Relaxed structures: InGa2Al2N5

One point defect at a time was put into InGa2Al2N5: N vacancy (next to 3 Ga and 1 In); N vacancy (next to 4 Al); In-on-Al antisite (site 2 of 2). The perfect cell has 30 atoms. Its lattice was held, and the atoms relaxed.

InGa2Al2N5 (Cm), relaxed in r2SCAN (VASP):
{"group": "Cm", "cell": {"a": 5.559, "b": 3.21, "c": 13.37, "beta": 97.97}, "sites": [["Al", "2a", 0.1001, 0.5, 0.8002], ["Al", "2a", 0.204, 0, 0.6123], ["Ga", "2a", 0.3962, 0, 0.189], ["Ga", "2a", 0.4979, 0.5, 0.9924], ["In", "2a", 0.3004, 0.5, 0.4016], ["N", "2a", 0.0525, 0.5, 0.6577], ["N", "2a", 0.1572, 0, 0.4722], ["N", "2a", 0.2458, 0.5, 0.2379], ["N", "2a", 0.3476, 0, 0.042], ["N", "2a", 0.4483, 0.5, 0.8447]]}

InGa2Al2N5 (started in Cm), relaxed in PBEsol (VASP) (doubtful: it relaxed to a cell whose proportions differ from the given one's by over 8%):
{"group": "R3m", "cell": {"a": 3.208, "c": 39.679}, "sites": [["Al", "3a", 0, 0, 0.204], ["Al", "3a", 0, 0, 0.6002], ["Ga", "3a", 0, 0, 0.3964], ["Ga", "3a", 0, 0, 0.9977], ["In", "3a", 0, 0, 0.8003], ["N", "3a", 0, 0, 0.1571], ["N", "3a", 0, 0, 0.3474], ["N", "3a", 0, 0, 0.5525], ["N", "3a", 0, 0, 0.7459], ["N", "3a", 0, 0, 0.9485]]}

A neutral N vacancy (next to 3 Ga and 1 In) in InGa2Al2N5 (Cm), 30-atom cell, spin-polarized, relaxed in r2SCAN (VASP):
29
Lattice="0 -5.5593 0 -4.8145 2.7797 0 1.6048 -0.9266 -13.241" pbc="T T T"
Ga 0 -3.705 -13.164
Ga -1.606 -0.927 -13.164
Ga -3.212 1.854 -13.16
N 0.003 -3.705 -11.204
N -1.605 -0.929 -11.204
N -3.212 1.854 -11.196
Al -0.003 -1.855 -10.592
Al -3.209 -1.849 -10.592
Al -1.601 0.924 -10.595
N -0.008 -1.858 -8.701
N -3.209 -1.843 -8.701
N -1.596 0.921 -8.703
Al -1.623 -2.791 -8.078
Al -3.209 0.021 -8.078
Al 0.019 -0.011 -8.078
N -1.661 -2.813 -6.217
N 0.056 -0.032 -6.218
N -3.209 0.065 -6.217
In 0.001 -3.706 -5.349
In -1.604 -0.927 -5.349
In -3.211 1.854 -5.078
N -0.001 -3.708 -3.167
N -1.604 -0.925 -3.167
Ga -3.209 -1.85 -2.55
Ga -0.002 -1.855 -2.55
Ga -1.602 0.925 -2.547
N -3.211 -1.867 -0.593
N 0.012 -1.844 -0.593
N -1.618 0.934 -0.591

A neutral N vacancy (next to 3 Ga and 1 In) in InGa2Al2N5 (Cm), 30-atom cell, spin-polarized, relaxed in PBEsol (VASP) (doubtful: it relaxed to a cell whose proportions differ from the given one's by over 8%):
29
Lattice="0 -5.5564 0 -4.812 2.7782 0 1.604 -0.9261 -13.2263" pbc="T T T"
Ga 0.002 -3.704 -13.155
Ga -1.603 -0.928 -13.155
Ga -3.208 1.852 -13.151
N 0.003 -3.703 -11.2
N -1.604 -0.929 -11.2
N -3.21 1.853 -11.192
Al -0.003 -1.854 -10.585
Al -3.208 -1.848 -10.585
Al -1.6 0.924 -10.588
N -0.01 -1.857 -8.689
N -3.208 -1.841 -8.689
N -1.595 0.921 -8.692
Al -1.623 -2.789 -8.066
Al -3.208 0.021 -8.066
Al 0.018 -0.01 -8.067
N -1.664 -2.812 -6.2
N 0.057 -0.033 -6.201
N -3.209 0.069 -6.2
In -0.001 -3.704 -5.337
In -1.605 -0.926 -5.337
In -3.21 1.854 -5.06
N 0 -3.706 -3.163
N -1.603 -0.925 -3.163
Ga -0.003 -1.856 -2.55
Ga -3.206 -1.848 -2.55
Ga -1.6 0.924 -2.547
N -3.208 -1.868 -0.595
N 0.014 -1.844 -0.595
N -1.616 0.933 -0.593

A neutral N vacancy (next to 4 Al) in InGa2Al2N5 (Cm), 30-atom cell, relaxed in r2SCAN (VASP):
29
Lattice="0 -5.5593 0 -4.8145 2.7797 0 1.6048 -0.9266 -13.241" pbc="T T T"
Ga 0 -3.701 -13.149
Ga -1.6 -0.93 -13.149
Ga -3.215 1.851 -13.149
N 0.002 -3.703 -11.169
N -1.6 -0.929 -11.17
N -3.212 1.85 -11.169
Al -3.208 -1.854 -10.625
Al 0.001 -1.854 -10.574
Al -1.603 0.925 -10.625
N -3.207 -1.849 -8.736
N -1.607 0.922 -8.736
Al 0.004 -5.452 -8.103
Al -1.696 -2.836 -8.103
Al -3.122 -0.05 -8.101
N -1.595 -2.772 -6.29
N -3.225 0.009 -6.289
N -0.002 -0.012 -6.29
In -3.208 -3.702 -5.304
In -0.002 -3.71 -5.304
In -1.611 -0.923 -5.305
N 0 -3.706 -3.131
N -1.604 -0.927 -3.13
N -3.209 1.853 -3.131
Ga -1.604 -4.632 -2.5
Ga -3.21 -1.854 -2.5
Ga 0.001 -1.854 -2.499
N -1.605 -4.63 -0.536
N -3.212 -1.855 -0.536
N 0.003 -1.855 -0.535

A neutral N vacancy (next to 4 Al) in InGa2Al2N5 (Cm), 30-atom cell, relaxed in PBEsol (VASP) (doubtful: it relaxed to a cell whose proportions differ from the given one's by over 8%):
29
Lattice="0 -5.5564 0 -4.812 2.7782 0 1.604 -0.9261 -13.2263" pbc="T T T"
Ga 0.001 -3.698 -13.14
Ga -1.597 -0.93 -13.14
Ga -3.213 1.848 -13.14
N 0.001 -3.7 -11.166
N -1.598 -0.93 -11.166
N -3.211 1.849 -11.166
Al -3.207 -1.853 -10.617
Al 0.001 -1.853 -10.562
Al -1.603 0.925 -10.617
N -3.207 -1.85 -8.722
N -1.605 0.924 -8.722
Al 0.001 -5.466 -8.093
Al -1.682 -2.824 -8.093
Al -3.133 -0.043 -8.093
N -1.592 -2.769 -6.268
N -3.224 0.009 -6.269
N -0.002 -0.015 -6.268
In -3.204 -3.7 -5.293
In -0.002 -3.709 -5.293
In -1.612 -0.922 -5.292
N 0 -3.705 -3.126
N -1.604 -0.926 -3.124
N -3.208 1.852 -3.126
Ga -1.604 -4.63 -2.499
Ga -3.208 -1.853 -2.499
Ga 0.001 -1.853 -2.5
N -1.603 -4.627 -0.54
N -3.21 -1.854 -0.54
N 0.004 -1.854 -0.54

A neutral In-on-Al antisite (site 2 of 2) in InGa2Al2N5 (Cm), 30-atom cell, relaxed in r2SCAN (VASP):
30
Lattice="0 -5.5593 0 -4.8145 2.7797 0 1.6048 -0.9266 -13.241" pbc="T T T"
Ga -3.181 -3.69 -13.186
Ga 0 -3.739 -13.186
Ga -1.631 -0.912 -13.185
N 0 -3.897 -11.256
N -3.044 -3.611 -11.256
N -1.769 -0.832 -11.256
Al -3.209 -1.853 -10.603
In 0 -1.853 -10.625
Al -1.605 0.926 -10.603
N -3.21 -1.852 -8.702
N -1.605 0.926 -8.702
N -0.001 -1.852 -8.512
Al 0.001 -5.542 -8.06
Al -1.62 -2.789 -8.06
Al -3.197 -0.007 -8.06
N 0.003 -5.539 -6.216
N -1.621 -2.793 -6.216
N -3.198 -0.007 -6.216
In 0 -3.694 -5.294
In -1.595 -0.932 -5.311
In -3.221 1.847 -5.294
N -1.604 -0.927 -3.162
N 0 -3.704 -3.14
N -3.212 1.852 -3.14
Ga -3.203 -1.849 -2.519
Ga -0.008 -1.848 -2.513
Ga -1.605 0.919 -2.519
N -3.189 -1.842 -0.584
N -0.019 -1.842 -0.58
N -1.604 0.903 -0.584

A neutral In-on-Al antisite (site 2 of 2) in InGa2Al2N5 (Cm), 30-atom cell, relaxed in PBEsol (VASP) (doubtful: it relaxed to a cell whose proportions differ from the given one's by over 8%):
30
Lattice="0 -5.5564 0 -4.812 2.7782 0 1.604 -0.9261 -13.2263" pbc="T T T"
Ga -3.183 -3.689 -13.177
Ga -0.001 -3.734 -13.177
Ga -1.629 -0.911 -13.178
N 0 -3.887 -11.253
N -3.05 -3.613 -11.253
N -1.762 -0.835 -11.253
Al -3.208 -1.852 -10.596
In 0 -1.852 -10.614
Al -1.604 0.926 -10.596
N -3.207 -1.852 -8.692
N -1.604 0.925 -8.692
N -0.001 -1.852 -8.502
Al 0.001 -5.538 -8.05
Al -1.619 -2.788 -8.05
Al -3.194 -0.008 -8.05
N 0.004 -5.537 -6.201
N -1.619 -2.792 -6.201
N -3.196 -0.007 -6.2
In 0 -3.693 -5.281
In -1.593 -0.932 -5.297
In -3.218 1.846 -5.281
N -1.602 -0.927 -3.155
N 0 -3.702 -3.133
N -3.21 1.851 -3.133
Ga -3.201 -1.848 -2.518
Ga -0.007 -1.848 -2.511
Ga -1.604 0.918 -2.518
N -3.189 -1.841 -0.586
N -0.019 -1.841 -0.582
N -1.604 0.904 -0.586
